Relaxed structures: YIrZn4

One point defect at a time was put into YIrZn4: Zn vacancy; Ir-on-Zn antisite; Zn-on-Ir antisite. The perfect cell has 24 atoms. Its lattice was held, and the atoms relaxed.

YIrZn4 (F-43m), relaxed in r2SCAN:
{"group": "F-43m", "cell": {"a": 7.156}, "sites": [["Ir", "4c", 0.25, 0.25, 0.25], ["Y", "4a", 0, 0, 0], ["Zn", "16e", 0.1239, 0.1239, 0.6239]]}

YIrZn4 (F-43m), relaxed in PBEsol:
{"group": "F-43m", "cell": {"a": 7.112}, "sites": [["Ir", "4c", 0.25, 0.25, 0.25], ["Y", "4a", 0, 0, 0], ["Zn", "16e", 0.124, 0.124, 0.624]]}

A neutral Zn vacancy in YIrZn4 (F-43m), 24-atom cell, relaxed in r2SCAN:
{"group": "R3m", "cell": {"a": 10.12, "c": 12.395}, "sites": [["Ir", "3a", 0, 0, 0.7542], ["Ir", "9b", 0.0094, 0.5047, 0.7495], ["Y", "3a", 0, 0, 0.0036], ["Y", "9b", 0.0022, 0.5011, 0.9995], ["Zn", "9b", 0.0016, 0.5008, 0.3764], ["Zn", "9b", 0.0802, 0.1604, 0.5324], ["Zn", "9b", 0.1671, 0.0836, 0.2154], ["Zn", "18c", 0.001, 0.2509, 0.8744]]}

A neutral Zn vacancy in YIrZn4 (F-43m), 24-atom cell, relaxed in PBEsol:
{"group": "R3m", "cell": {"a": 10.057, "c": 12.317}, "sites": [["Ir", "3a", 0, 0, 0.7548], ["Ir", "9b", 0.0088, 0.5044, 0.7496], ["Y", "3a", 0, 0, 0.0045], ["Y", "9b", 0.1668, 0.3336, 0.3322], ["Zn", "9b", 0.0011, 0.5006, 0.3765], ["Zn", "9b", 0.0804, 0.1608, 0.5302], ["Zn", "9b", 0.1669, 0.0834, 0.2175], ["Zn", "18c", 0.0008, 0.2506, 0.8745]]}

A neutral Ir-on-Zn antisite in YIrZn4 (F-43m), 24-atom cell, relaxed in r2SCAN:
{"group": "R3m", "cell": {"a": 10.12, "c": 12.395}, "sites": [["Ir", "3a", 0, 0, 0.3771], ["Ir", "3a", 0, 0, 0.7568], ["Ir", "9b", 0.0172, 0.5086, 0.7513], ["Y", "3a", 0, 0, 0.9975], ["Y", "9b", 0.0084, 0.5042, 0.0004], ["Zn", "9b", 0.0004, 0.5002, 0.3753], ["Zn", "9b", 0.0828, 0.1655, 0.5419], ["Zn", "9b", 0.1676, 0.0838, 0.2068], ["Zn", "18c", 0.002, 0.2518, 0.8736]]}

A neutral Ir-on-Zn antisite in YIrZn4 (F-43m), 24-atom cell, relaxed in PBEsol:
{"group": "R3m", "cell": {"a": 10.057, "c": 12.317}, "sites": [["Ir", "3a", 0, 0, 0.3771], ["Ir", "3a", 0, 0, 0.7567], ["Ir", "9b", 0.0153, 0.5077, 0.7512], ["Y", "3a", 0, 0, 0.9975], ["Y", "9b", 0.0083, 0.5041, 0.0004], ["Zn", "9b", 0.0005, 0.5003, 0.3752], ["Zn", "9b", 0.0829, 0.1658, 0.5424], ["Zn", "9b", 0.1677, 0.0838, 0.2065], ["Zn", "18c", 0.0018, 0.2516, 0.8736]]}

A neutral Zn-on-Ir antisite in YIrZn4 (F-43m), 24-atom cell, relaxed in r2SCAN:
{"group": "P-43m", "cell": {"a": 7.156}, "sites": [["Ir", "3d", 0, 0, 0.5], ["Y", "4e", 0.2515, 0.2515, 0.2515], ["Zn", "1b", 0.5, 0.5, 0.5], ["Zn", "4e", 0.1259, 0.1259, 0.8741], ["Zn", "12i", 0.123, 0.3728, 0.6272]]}

A neutral Zn-on-Ir antisite in YIrZn4 (F-43m), 24-atom cell, relaxed in PBEsol:
{"group": "P-43m", "cell": {"a": 7.112}, "sites": [["Ir", "3d", 0, 0, 0.5], ["Y", "4e", 0.2519, 0.2519, 0.2519], ["Zn", "1b", 0.5, 0.5, 0.5], ["Zn", "4e", 0.1258, 0.1258, 0.8742], ["Zn", "12i", 0.1228, 0.3728, 0.6272]]}
